Computed properties of TaVCN (R-3m)

This crystal was built from TaNbCN (R-3m; itself made from NbN by substitution) by replacing Nb by V.

How was it computed?
The geometry is from r2SCAN (VASP, 520 eV cutoff) under symmetry constraints. Values from PBEsol (VASP) and the machine-learned potential SevenNet-0 follow a separate relaxation.

Computing times, on virtual CPUs of a shared Intel Xeon server
Method | k-points | One run
r2SCAN (VASP) | 13×13×13 | 4.2 min on 4 CPUs
PBEsol (VASP) | 13×13×13 | 2.8 min on 2 CPUs
TPSS (VASP) | 13×13×13 | 9.2 min on 2 CPUs
SevenNet-0 | n/a | under 1 s on 1 CPU
One run is the wall time to compute the 8-atom cell from scratch, at fixed geometry with those k-points, plus any analysis of its bands, orbitals and charges, which differs between methods.

The formation energy's elemental references include diamond-cubic C. The density of states is a broadened average over interpolated bands, and can be 20% or more from the value at the Fermi level itself.

Where are the atoms?
data_TaVCN
_symmetry_space_group_name_H-M 'R-3m'
_symmetry_Int_Tables_number 166
_cell_length_a 3.048
_cell_length_b 3.048
_cell_length_c 29.753
_cell_angle_alpha 90
_cell_angle_beta 90
_cell_angle_gamma 120
loop_
_atom_site_label
_atom_site_fract_x
_atom_site_fract_y
_atom_site_fract_z
C1 0 0 0.2554
N1 0 0 0
N2 0 0 0.5
V1 0 0 0.3757
Ta1 0 0 0.119

What does the calculation predict?
Property | Method and value
Formation energy (eV/atom) | r2SCAN gives −0.878, PBEsol gives −0.857, SevenNet-0 gives −0.791
Volume per atom (Å³) | r2SCAN gives 9.98, PBEsol gives 9.78, SevenNet-0 gives 10.04
Bulk modulus (GPa) | SevenNet-0 gives 242
Density of states at E_F (states/eV per atom) | r2SCAN gives 0.38, PBEsol gives 0.40

It has no band gap in r2SCAN, and the states at the Fermi level are mainly V d and Ta d.

What is known of its stability?
At 0 K, SevenNet-0 finds it unstable, with imaginary vibration in a supercell of 32 atoms (down to 68i cm⁻¹).